Relaxed structures: Nb3Mo3C4

Biaxial strain was applied to Nb3Mo3C4 in the (001) plane. Positive strain is tensile. The atoms and the rest of the lattice relaxed, so that the only stress is the imposed one.

Nb3Mo3C4 (P4mm), unstable to distortion according to a learned potential, relaxed in PBEsol (VASP):
{"group": "P4mm", "cell": {"a": 3.106, "c": 12.492}, "sites": [["C", "1a", 0, 0, 0.1667], ["C", "1a", 0, 0, 0.8347], ["C", "1b", 0.5, 0.5, 0.3318], ["C", "1b", 0.5, 0.5, 0.6659], ["Mo", "1a", 0, 0, 0.0031], ["Mo", "1b", 0.5, 0.5, 0.1635], ["Mo", "1b", 0.5, 0.5, 0.4991], ["Nb", "1a", 0, 0, 0.3357], ["Nb", "1a", 0, 0, 0.6627], ["Nb", "1b", 0.5, 0.5, 0.8368]]}

Nb3Mo3C4 (P4mm), -1.6% biaxial strain in the (001) plane, relaxed in r2SCAN (VASP):
{"group": "P4mm", "cell": {"a": 3.083, "c": 12.663}, "sites": [["C", "1a", 0, 0, 0.1667], ["C", "1a", 0, 0, 0.8348], ["C", "1b", 0.5, 0.5, 0.3319], ["C", "1b", 0.5, 0.5, 0.6662], ["Mo", "1a", 0, 0, 0.0039], ["Mo", "1b", 0.5, 0.5, 0.1623], ["Mo", "1b", 0.5, 0.5, 0.4994], ["Nb", "1a", 0, 0, 0.3352], ["Nb", "1a", 0, 0, 0.6628], ["Nb", "1b", 0.5, 0.5, 0.8368]]}

Nb3Mo3C4 (P4mm), -1.6% biaxial strain in the (001) plane, relaxed in PBEsol (VASP):
{"group": "P4mm", "cell": {"a": 3.056, "c": 12.605}, "sites": [["C", "1a", 0, 0, 0.1662], ["C", "1a", 0, 0, 0.8351], ["C", "1b", 0.5, 0.5, 0.3321], ["C", "1b", 0.5, 0.5, 0.6658], ["Mo", "1a", 0, 0, 0.0033], ["Mo", "1b", 0.5, 0.5, 0.1633], ["Mo", "1b", 0.5, 0.5, 0.4993], ["Nb", "1a", 0, 0, 0.3348], ["Nb", "1a", 0, 0, 0.6634], ["Nb", "1b", 0.5, 0.5, 0.8365]]}

Nb3Mo3C4 (P4mm), -0.8% biaxial strain in the (001) plane, relaxed in r2SCAN (VASP):
{"group": "P4mm", "cell": {"a": 3.108, "c": 12.597}, "sites": [["C", "1a", 0, 0, 0.1668], ["C", "1a", 0, 0, 0.8346], ["C", "1b", 0.5, 0.5, 0.3317], ["C", "1b", 0.5, 0.5, 0.6663], ["Mo", "1a", 0, 0, 0.0037], ["Mo", "1b", 0.5, 0.5, 0.1627], ["Mo", "1b", 0.5, 0.5, 0.4992], ["Nb", "1a", 0, 0, 0.3355], ["Nb", "1a", 0, 0, 0.6625], ["Nb", "1b", 0.5, 0.5, 0.8369]]}

Nb3Mo3C4 (P4mm), -0.8% biaxial strain in the (001) plane, relaxed in PBEsol (VASP):
{"group": "P4mm", "cell": {"a": 3.081, "c": 12.548}, "sites": [["C", "1a", 0, 0, 0.1664], ["C", "1a", 0, 0, 0.8349], ["C", "1b", 0.5, 0.5, 0.3319], ["C", "1b", 0.5, 0.5, 0.6659], ["Mo", "1a", 0, 0, 0.0032], ["Mo", "1b", 0.5, 0.5, 0.1635], ["Mo", "1b", 0.5, 0.5, 0.4992], ["Nb", "1a", 0, 0, 0.3352], ["Nb", "1a", 0, 0, 0.6631], ["Nb", "1b", 0.5, 0.5, 0.8367]]}

Nb3Mo3C4 (P4mm), +0.8% biaxial strain in the (001) plane, relaxed in r2SCAN (VASP):
{"group": "P4mm", "cell": {"a": 3.158, "c": 12.474}, "sites": [["C", "1a", 0, 0, 0.1674], ["C", "1a", 0, 0, 0.8341], ["C", "1b", 0.5, 0.5, 0.3313], ["C", "1b", 0.5, 0.5, 0.6664], ["Mo", "1a", 0, 0, 0.0035], ["Mo", "1b", 0.5, 0.5, 0.1627], ["Mo", "1b", 0.5, 0.5, 0.499], ["Nb", "1a", 0, 0, 0.3366], ["Nb", "1a", 0, 0, 0.6617], ["Nb", "1b", 0.5, 0.5, 0.8373]]}

Nb3Mo3C4 (P4mm), +0.8% biaxial strain in the (001) plane, relaxed in PBEsol (VASP):
{"group": "P4mm", "cell": {"a": 3.131, "c": 12.436}, "sites": [["C", "1a", 0, 0, 0.167], ["C", "1a", 0, 0, 0.8344], ["C", "1b", 0.5, 0.5, 0.3315], ["C", "1b", 0.5, 0.5, 0.666], ["Mo", "1a", 0, 0, 0.003], ["Mo", "1b", 0.5, 0.5, 0.1634], ["Mo", "1b", 0.5, 0.5, 0.499], ["Nb", "1a", 0, 0, 0.3363], ["Nb", "1a", 0, 0, 0.6623], ["Nb", "1b", 0.5, 0.5, 0.8371]]}

Nb3Mo3C4 (P4mm), +1.6% biaxial strain in the (001) plane, relaxed in r2SCAN (VASP):
{"group": "P4mm", "cell": {"a": 3.183, "c": 12.415}, "sites": [["C", "1a", 0, 0, 0.1677], ["C", "1a", 0, 0, 0.8338], ["C", "1b", 0.5, 0.5, 0.331], ["C", "1b", 0.5, 0.5, 0.6665], ["Mo", "1a", 0, 0, 0.0034], ["Mo", "1b", 0.5, 0.5, 0.1625], ["Mo", "1b", 0.5, 0.5, 0.4989], ["Nb", "1a", 0, 0, 0.3372], ["Nb", "1a", 0, 0, 0.6613], ["Nb", "1b", 0.5, 0.5, 0.8376]]}

Nb3Mo3C4 (P4mm), +1.6% biaxial strain in the (001) plane, relaxed in PBEsol (VASP):
{"group": "P4mm", "cell": {"a": 3.155, "c": 12.384}, "sites": [["C", "1a", 0, 0, 0.1673], ["C", "1a", 0, 0, 0.8342], ["C", "1b", 0.5, 0.5, 0.3313], ["C", "1b", 0.5, 0.5, 0.6662], ["Mo", "1a", 0, 0, 0.003], ["Mo", "1b", 0.5, 0.5, 0.1632], ["Mo", "1b", 0.5, 0.5, 0.4989], ["Nb", "1a", 0, 0, 0.3369], ["Nb", "1a", 0, 0, 0.6618], ["Nb", "1b", 0.5, 0.5, 0.8373]]}

Nb3Mo3C4 (P4mm), +1.6% biaxial strain in the (001) plane, other dimensions held, relaxed in r2SCAN (VASP):
{"group": "P4mm", "cell": {"a": 3.183, "c": 12.533}, "sites": [["C", "1a", 0, 0, 0.1671], ["C", "1a", 0, 0, 0.8343], ["C", "1b", 0.5, 0.5, 0.3316], ["C", "1b", 0.5, 0.5, 0.6662], ["Mo", "1a", 0, 0, 0.0035], ["Mo", "1b", 0.5, 0.5, 0.1635], ["Mo", "1b", 0.5, 0.5, 0.499], ["Nb", "1a", 0, 0, 0.3359], ["Nb", "1a", 0, 0, 0.6622], ["Nb", "1b", 0.5, 0.5, 0.8367]]}

Nb3Mo3C4 (P4mm), +1.6% biaxial strain in the (001) plane, other dimensions held, relaxed in PBEsol (VASP):
{"group": "P4mm", "cell": {"a": 3.155, "c": 12.492}, "sites": [["C", "1a", 0, 0, 0.1667], ["C", "1a", 0, 0, 0.8346], ["C", "1b", 0.5, 0.5, 0.3318], ["C", "1b", 0.5, 0.5, 0.6658], ["Mo", "1a", 0, 0, 0.003], ["Mo", "1b", 0.5, 0.5, 0.1641], ["Mo", "1b", 0.5, 0.5, 0.499], ["Nb", "1a", 0, 0, 0.3357], ["Nb", "1a", 0, 0, 0.6627], ["Nb", "1b", 0.5, 0.5, 0.8365]]}
